Relaxed structures: InBiGaAlSb4

The Al and Ga atoms of InBiGaAlSb4 were arranged in different patterns on the sites that they share. All patterns used one cell of 16 atoms with 4 of these sites, and the atoms and the lattice relaxed.

InBiGaAlSb4 (C2), relaxed in r2SCAN (VASP):
{"group": "C2", "cell": {"a": 9.077, "b": 13.26, "c": 6.42, "beta": 134.97}, "sites": [["Al", "2a", 0, 0.4999, 0], ["Bi", "2b", 0, 0.2502, 0.5], ["Ga", "2a", 0, 0.0002, 0], ["In", "2b", 0, 0.7499, 0.5], ["Sb", "4c", 0.2356, 0.89, 0.9724], ["Sb", "4c", 0.2369, 0.6099, 0.5008]]}

InBiGaAlSb4 (C2), relaxed in PBEsol (VASP):
{"group": "C2", "cell": {"a": 9.034, "b": 13.181, "c": 6.389, "beta": 134.98}, "sites": [["Al", "2a", 0, 0.5, 0], ["Bi", "2b", 0, 0.2504, 0.5], ["Ga", "2a", 0, 0, 0], ["In", "2b", 0, 0.7498, 0.5], ["Sb", "4c", 0.2353, 0.8898, 0.9723], ["Sb", "4c", 0.2376, 0.6101, 0.5018]]}

InBiGaAlSb4 (Aem2), relaxed in PBEsol (VASP):
{"group": "Aem2", "cell": {"a": 9.038, "b": 9.034, "c": 13.179}, "sites": [["Al", "4a", 0, 0, 0.4997], ["Bi", "4c", 0.2459, 0.25, 0.7496], ["Ga", "4b", 0.5, 0, 0.0003], ["In", "4c", 0.2539, 0.25, 0.2503], ["Sb", "4c", 0.0184, 0.25, 0.1095], ["Sb", "4c", 0.4904, 0.25, 0.1107], ["Sb", "8d", 0.2513, 0.0132, 0.3899]]}

InBiGaAlSb4 (Ama2), relaxed in PBEsol (VASP):
{"group": "Ama2", "cell": {"a": 9.041, "b": 9.035, "c": 13.173}, "sites": [["Al", "4a", 0, 0, 0.5013], ["Bi", "4b", 0.25, 0.2544, 0.7494], ["Ga", "4a", 0, 0, 0.9985], ["In", "4b", 0.25, 0.25, 0.2504], ["Sb", "4b", 0.25, 0.0163, 0.392], ["Sb", "4b", 0.25, 0.4896, 0.3881], ["Sb", "8c", 0.0141, 0.2486, 0.1102]]}
